Relaxed structures: MgNiIn

Films of MgNiIn with (100) faces were cut to different thicknesses. Each has the bulk's composition, and bare surfaces. Indices refer to the conventional cell of the ordered crystal (Pnma). The in-plane lattice was held at the bulk's, and all atoms relaxed.

MgNiIn (Pnma), relaxed in r2SCAN+rVV10:
{"group": "Pnma", "cell": {"a": 8.465, "b": 4.302, "c": 6.114}, "sites": [["In", "4c", 0.1534, 0.25, 0.7241], ["Mg", "4c", 0.1171, 0.25, 0.223], ["Ni", "4c", 0.1063, 0.75, 0.4849]]}

The (100) surface of MgNiIn (Pnma), 4.3 Å film, relaxed in r2SCAN:
6
Lattice="4.3267 0 0 0 6.1524 0 0 0 15.7039" pbc="T T F"
Mg 1.082 1.623 6.531
In 1.082 4.552 6.623
Ni 3.245 6.031 7.242
Ni 1.082 0.122 8.462
In 3.245 1.6 9.081
Mg 3.245 4.529 9.172

The (100) surface of MgNiIn (Pnma), 4.3 Å film, relaxed in PBEsol:
6
Lattice="4.2816 0 0 0 6.0767 0 0 0 15.7039" pbc="T T F"
Mg 1.07 1.58 6.502
In 1.07 4.473 6.639
Ni 3.211 5.951 7.228
Ni 1.07 0.125 8.476
In 3.211 1.604 9.065
Mg 3.211 4.497 9.202

The (100) surface of MgNiIn (Pnma), 8.5 Å film, relaxed in r2SCAN:
12
Lattice="4.3267 0 0 0 6.1524 0 0 0 19.9543" pbc="T T F"
In 1.082 4.732 6.529
Mg 1.082 1.73 6.781
Ni 3.245 0.013 7.119
Ni 1.082 6.133 8.73
Mg 3.245 4.409 8.844
In 3.245 1.442 9.18
In 1.082 4.518 10.775
Mg 1.082 1.333 11.11
Ni 3.245 3.057 11.224
Ni 1.082 3.089 12.835
Mg 3.245 4.806 13.173
In 3.245 1.655 13.425

The (100) surface of MgNiIn (Pnma), 8.5 Å film, relaxed in PBEsol:
12
Lattice="4.2816 0 0 0 6.0767 0 0 0 19.9543" pbc="T T F"
In 1.07 4.737 6.457
Mg 1.07 1.768 6.817
Ni 3.211 0.055 7.113
Mg 3.211 4.276 8.749
Ni 1.07 6.031 8.716
In 3.211 1.364 9.246
In 1.07 4.402 10.708
Mg 1.07 1.237 11.205
Ni 3.211 2.993 11.239
Ni 1.07 3.093 12.842
Mg 3.211 4.806 13.137
In 3.211 1.698 13.497

The (100) surface of MgNiIn (Pnma), 12.8 Å film, relaxed in r2SCAN:
18
Lattice="4.3267 0 0 0 6.1524 0 0 0 24.2047" pbc="T T F"
In 1.082 4.62 6.581
Mg 1.082 1.621 6.838
Ni 3.245 6.047 7.13
Mg 3.245 4.268 8.849
Ni 1.082 6.022 8.757
In 3.245 1.271 9.222
In 1.082 4.434 10.783
Mg 1.082 1.345 11.179
Ni 3.245 2.933 11.186
Ni 1.082 3.219 13.019
Mg 3.245 4.808 13.026
In 3.245 1.719 13.422
In 1.082 4.881 14.983
Ni 3.245 0.131 15.447
Mg 1.082 1.884 15.356
Ni 1.082 0.105 17.075
Mg 3.245 4.532 17.367
In 3.245 1.533 17.623

The (100) surface of MgNiIn (Pnma), 12.8 Å film, relaxed in PBEsol:
18
Lattice="4.2816 0 0 0 6.0767 0 0 0 24.2047" pbc="T T F"
In 1.07 4.582 6.497
Mg 1.07 1.624 6.874
Ni 3.211 5.974 7.135
Mg 3.211 4.077 8.747
Ni 1.07 5.881 8.714
In 3.211 1.137 9.309
In 1.07 4.303 10.708
Ni 3.211 2.85 11.202
Mg 1.07 1.238 11.282
Mg 3.211 4.839 12.923
Ni 1.07 3.227 13.003
In 3.211 1.773 13.496
In 1.07 4.94 14.896
Ni 3.211 0.196 15.491
Mg 1.07 2 15.458
Ni 1.07 0.103 17.07
Mg 3.211 4.453 17.331
In 3.211 1.495 17.708

The (100) surface of MgNiIn (Pnma), 17.0 Å film, relaxed in r2SCAN:
24
Lattice="4.3267 0 0 0 6.1524 0 0 0 28.4551" pbc="T T F"
In 1.082 4.667 6.6
Mg 1.082 1.662 6.827
Ni 3.245 6.091 7.151
Ni 1.082 6.088 8.753
Mg 3.245 4.336 8.884
In 3.245 1.333 9.232
In 1.082 4.524 10.82
Mg 1.082 1.429 11.174
Ni 3.245 3.006 11.196
Ni 1.082 3.263 13.03
Mg 3.245 4.864 13.066
In 3.245 1.805 13.439
In 1.082 4.882 15.016
Ni 3.245 0.187 15.425
Mg 1.082 1.787 15.389
Mg 3.245 4.505 17.281
Ni 1.082 6.082 17.259
In 3.245 1.448 17.635
In 1.082 4.409 19.223
Mg 1.082 1.259 19.571
Ni 3.245 3.012 19.703
Ni 1.082 3.015 21.304
Mg 3.245 4.738 21.629
In 3.245 1.59 21.855

The (100) surface of MgNiIn (Pnma), 17.0 Å film, relaxed in PBEsol:
24
Lattice="4.2816 0 0 0 6.0767 0 0 0 28.4551" pbc="T T F"
In 1.07 4.645 6.507
Mg 1.07 1.687 6.847
Ni 3.211 6.037 7.148
Ni 1.07 5.973 8.7
Mg 3.211 4.167 8.777
In 3.211 1.227 9.308
In 1.07 4.422 10.739
Ni 3.211 2.945 11.207
Mg 1.07 1.343 11.267
Ni 1.07 3.291 12.998
Mg 3.211 4.921 12.969
In 3.211 1.878 13.506
In 1.07 4.916 14.949
Ni 3.211 0.252 15.457
Mg 1.07 1.883 15.486
Mg 3.211 4.382 17.188
Ni 1.07 5.983 17.249
In 3.211 1.384 17.716
In 1.07 4.265 19.147
Mg 1.07 1.129 19.678
Ni 3.211 2.935 19.755
Ni 1.07 2.998 21.307
Mg 3.211 4.726 21.608
In 3.211 1.606 21.948

The (100) surface of MgNiIn (Pnma), 17.0 Å film, relaxed in r2SCAN+rVV10:
24
Lattice="4.3016 0 0 0 6.1134 0 0 0 28.4551" pbc="T T F"
In 1.075 4.638 6.589
Mg 1.075 1.658 6.825
Ni 3.226 6.056 7.158
Ni 1.075 6.04 8.746
Mg 3.226 4.279 8.865
In 3.226 1.307 9.253
In 1.075 4.491 10.808
Mg 1.075 1.401 11.199
Ni 3.226 2.983 11.203
Ni 1.075 3.26 13.024
Mg 3.226 4.868 13.043
In 3.226 1.814 13.454
In 1.075 4.871 15.001
Ni 3.226 0.203 15.432
Mg 1.075 1.811 15.412
Mg 3.226 4.458 17.256
Ni 1.075 6.039 17.253
In 3.226 1.434 17.648
In 1.075 4.364 19.202
Mg 1.075 1.222 19.59
Ni 3.226 2.983 19.709
Ni 1.075 3 21.297
Mg 3.226 4.715 21.63
In 3.226 1.581 21.866
